Trigonal Ni3Cd4 from first principles

This crystal was built from Ir3Sn4 (R-3m) by replacing Sn by Ge, then replacing Ir by Ni, then replacing Ge by Cd.

How was it computed?
r2SCAN: meta-GGA DFT (VASP), gave the structure
PBEsol: plane-wave DFT (VASP), relaxed for itself
MACE-MPA-0: machine-learned potential, relaxed for itself

Computing times, on virtual CPUs of a shared AMD EPYC server
Method | k-points | One run
r2SCAN (VASP) | 11×11×11 | 4.1 min on 16 CPUs
PBEsol (VASP) | 11×11×11 | 1.8 min on 6 CPUs
mBEEF (VASP) | 11×11×11 | 12 min on 6 CPUs
MACE-MPA-0 | n/a | under 1 s on 1 CPU
One run is the wall time to compute the 7-atom cell from scratch, at fixed geometry with those k-points, plus any analysis of its bands, orbitals and charges, which differs between methods.

The properties listed below are for a state with no moment on Ni. The density of states is a broadened average over interpolated bands, and can be 20% or more from the value at the Fermi level itself.

What does the calculation predict?
Property | Method and value
Formation energy (eV/atom) | r2SCAN gives 0.211, PBEsol gives 0.211, MACE-MPA-0 gives 0.202
Volume per atom (Å³) | r2SCAN gives 18.02, PBEsol gives 17.61, MACE-MPA-0 gives 18.91
Bulk modulus (GPa) | MACE-MPA-0 gives 69
Density of states at E_F (states/eV per atom) | r2SCAN gives 0.50, PBEsol gives 0.52

It has no band gap in r2SCAN, and the states at the Fermi level are mainly Ni d.

What is known of its stability?
At 0 K, MACE-MPA-0 finds no imaginary vibration in a supercell of 28 atoms. In r2SCAN it is unstable against its elements.

Where are the atoms?
The crystal is trigonal (R-3m). Its primitive cell in POSCAR format:
Ni3Cd4
1.0
4.219 0 0
-2.1095 -3.6538 0
0 2.4359 -8.1822
Cd Ni
4 3
Direct
0.7969 0.5939 0.3908
0.2031 0.4061 0.6092
0.6209 0.2418 0.8628
0.3791 0.7582 0.1372
0 0 0
0.9065 0.8131 0.7196
0.0935 0.1869 0.2804